Relaxed structures: B4PAsSb2

In B4PAsSb2, every P atom was replaced by N or Bi. Each began in the structure of B4PAsSb2, and the atoms and the lattice relaxed within its symmetry.

B4PAsSb2 (Amm2), relaxed in PBEsol (VASP):
{"group": "Amm2", "cell": {"a": 3.485, "b": 6.972, "c": 9.946}, "sites": [["As", "2a", 0, 0, 0.5004], ["B", "2b", 0.5, 0, 0.1077], ["B", "2b", 0.5, 0, 0.6142], ["B", "4d", 0, 0.2415, 0.8891], ["P", "2a", 0, 0, 0.9994], ["Sb", "4e", 0.5, 0.2494, 0.7501]]}

B4PAsSb2 (Amm2), relaxed in vdW-DF2 (VASP):
{"group": "Amm2", "cell": {"a": 3.58, "b": 7.163, "c": 10.212}, "sites": [["As", "2a", 0, 0, 0.5007], ["B", "2b", 0.5, 0, 0.1085], ["B", "2b", 0.5, 0, 0.6155], ["B", "4d", 0, 0.2399, 0.8881], ["P", "2a", 0, 0, 0.9989], ["Sb", "4e", 0.5, 0.2489, 0.7501]]}

B4NAsSb2 (Amm2), unstable to distortion according to a learned potential, relaxed in PBEsol (VASP):
{"group": "Amm2", "cell": {"a": 3.401, "b": 6.702, "c": 9.589}, "sites": [["As", "2a", 0, 0, 0.4984], ["B", "2b", 0.5, 0, 0.0933], ["B", "2b", 0.5, 0, 0.6105], ["B", "4d", 0, 0.2067, 0.9009], ["N", "2a", 0, 0, 0.9926], ["Sb", "4e", 0.5, 0.2462, 0.7518]]}

B4NAsSb2 (Amm2), unstable to distortion according to a learned potential, relaxed in vdW-DF2 (VASP):
{"group": "Amm2", "cell": {"a": 3.548, "b": 6.895, "c": 9.884}, "sites": [["As", "2a", 0, 0, 0.5001], ["B", "2b", 0.5, 0, 0.1014], ["B", "2b", 0.5, 0, 0.6114], ["B", "4d", 0, 0.2037, 0.8983], ["N", "2a", 0, 0, 0.9864], ["Sb", "4e", 0.5, 0.2432, 0.7521]]}

B4BiAsSb2 (Amm2), relaxed in PBEsol (VASP):
{"group": "Amm2", "cell": {"a": 3.662, "b": 7.336, "c": 10.357}, "sites": [["As", "2a", 0, 0, 0.4986], ["B", "2b", 0.5, 0, 0.1298], ["B", "2b", 0.5, 0, 0.6155], ["B", "4d", 0, 0.2324, 0.378], ["Bi", "2a", 0, 0, 0.9996], ["Sb", "4e", 0.5, 0.2475, 0.2503]]}

B4BiAsSb2 (Amm2), relaxed in vdW-DF2 (VASP):
{"group": "Amm2", "cell": {"a": 3.782, "b": 7.571, "c": 10.688}, "sites": [["As", "2a", 0, 0, 0.4977], ["B", "2b", 0.5, 0, 0.1309], ["B", "2b", 0.5, 0, 0.6165], ["B", "4d", 0, 0.2324, 0.3769], ["Bi", "2a", 0, 0, 0.0002], ["Sb", "4e", 0.5, 0.2464, 0.2504]]}
